Relaxed structures: SiGe3

In SiGe3, one Si atom in 8 was replaced by P, As or Bi. All runs used one cell of 32 atoms, in which the atoms and the lattice relaxed.

P substituting for Si in SiGe3 (P-4m2), 1 in 8, relaxed in PBEsol:
{"group": "I-42m", "cell": {"a": 11.239, "c": 11.2}, "sites": [["Ge", "8i", 0.1254, 0.1254, 0.1224], ["Ge", "8i", 0.1255, 0.1255, 0.6211], ["Ge", "16j", 0.0018, 0.2498, 0.7502], ["Ge", "16j", 0.1244, 0.3745, 0.3777], ["P", "2a", 0, 0, 0], ["Si", "2b", 0, 0, 0.5], ["Si", "4c", 0, 0.5, 0], ["Si", "8i", 0.2498, 0.2498, 0.9982]]}

As substituting for Si in SiGe3 (P-4m2), 1 in 8, relaxed in PBEsol:
{"group": "I-42m", "cell": {"a": 11.262, "c": 11.243}, "sites": [["As", "2a", 0, 0, 0], ["Ge", "8i", 0.1248, 0.1248, 0.6213], ["Ge", "8i", 0.1295, 0.1295, 0.1265], ["Ge", "16j", 0.0016, 0.251, 0.7491], ["Ge", "16j", 0.1245, 0.3752, 0.3784], ["Si", "2b", 0, 0, 0.5], ["Si", "4c", 0, 0.5, 0], ["Si", "8i", 0.249, 0.249, 0.4985]]}

Bi substituting for Si in SiGe3 (P-4m2), 1 in 8, relaxed in PBEsol:
{"group": "I-42m", "cell": {"a": 11.346, "c": 11.31}, "sites": [["Bi", "2a", 0, 0, 0], ["Ge", "8i", 0.1232, 0.1232, 0.6218], ["Ge", "8i", 0.1394, 0.1394, 0.1363], ["Ge", "16j", 0.0012, 0.2536, 0.7466], ["Ge", "16j", 0.1235, 0.3753, 0.8799], ["Si", "2b", 0, 0, 0.5], ["Si", "4c", 0, 0.5, 0], ["Si", "8i", 0.2463, 0.2463, 0.4992]]}
